Relaxed structures: MgTe

One point defect at a time was put into strained MgTe: Mg vacancy; Te vacancy; Mg-on-Te antisite. The perfect cell has 36 atoms. Its lattice was held, and the atoms relaxed.

A neutral Mg vacancy in MgTe (P63mc), under -0.5% of biaxial strain in the (0001) plane, 36-atom cell, spin-polarized, relaxed in PBE (VASP):
{"group": "R3m", "cell": {"a": 13.754, "c": 22.59}, "sites": [["Mg", "3a", 0, 0, 0.5543], ["Mg", "3a", 0, 0, 0.889], ["Mg", "9b", 0.2194, 0.1097, 0.3858], ["Mg", "9b", 0.2213, 0.1106, 0.0571], ["Mg", "9b", 0.222, 0.111, 0.7214], ["Mg", "18c", 0.0007, 0.3319, 0.2215], ["Te", "3a", 0, 0, 0.0135], ["Te", "3a", 0, 0, 0.3405], ["Te", "3a", 0, 0, 0.6793], ["Te", "9b", 0.2174, 0.1087, 0.1818], ["Te", "9b", 0.2214, 0.1107, 0.5117], ["Te", "9b", 0.222, 0.111, 0.8465], ["Te", "18c", 0.0008, 0.3334, 0.68]]}

A neutral Te vacancy in MgTe (P63mc), under -0.5% of biaxial strain in the (0001) plane, 36-atom cell, relaxed in PBE (VASP):
{"group": "R3m", "cell": {"a": 13.754, "c": 22.59}, "sites": [["Mg", "3a", 0, 0, 0.221], ["Mg", "3a", 0, 0, 0.5555], ["Mg", "3a", 0, 0, 0.9095], ["Mg", "9b", 0.1972, 0.0986, 0.0471], ["Mg", "9b", 0.2209, 0.1105, 0.7246], ["Mg", "9b", 0.2218, 0.4436, 0.0544], ["Mg", "18c", 0.0025, 0.3349, 0.8872], ["Te", "3a", 0, 0, 0.3459], ["Te", "3a", 0, 0, 0.6806], ["Te", "9b", 0.2155, 0.1078, 0.8513], ["Te", "9b", 0.2186, 0.1093, 0.1741], ["Te", "9b", 0.2221, 0.111, 0.513], ["Te", "18c", 0.004, 0.3363, 0.6797]]}

A neutral Mg-on-Te antisite in MgTe (P63mc), under -0.5% of biaxial strain in the (0001) plane, 36-atom cell, spin-polarized, relaxed in PBE (VASP):
{"group": "R3m", "cell": {"a": 13.754, "c": 22.59}, "sites": [["Mg", "3a", 0, 0, 0.2257], ["Mg", "3a", 0, 0, 0.5548], ["Mg", "3a", 0, 0, 0.868], ["Mg", "3a", 0, 0, 0.9967], ["Mg", "9b", 0.2204, 0.4407, 0.3838], ["Mg", "9b", 0.2214, 0.1107, 0.0618], ["Mg", "9b", 0.2216, 0.4431, 0.0564], ["Mg", "18c", 0.0024, 0.3341, 0.5559], ["Te", "3a", 0, 0, 0.3501], ["Te", "3a", 0, 0, 0.6798], ["Te", "9b", 0.2189, 0.4378, 0.5079], ["Te", "9b", 0.2217, 0.4434, 0.1813], ["Te", "9b", 0.2221, 0.111, 0.185], ["Te", "18c", 0.0001, 0.329, 0.0135]]}
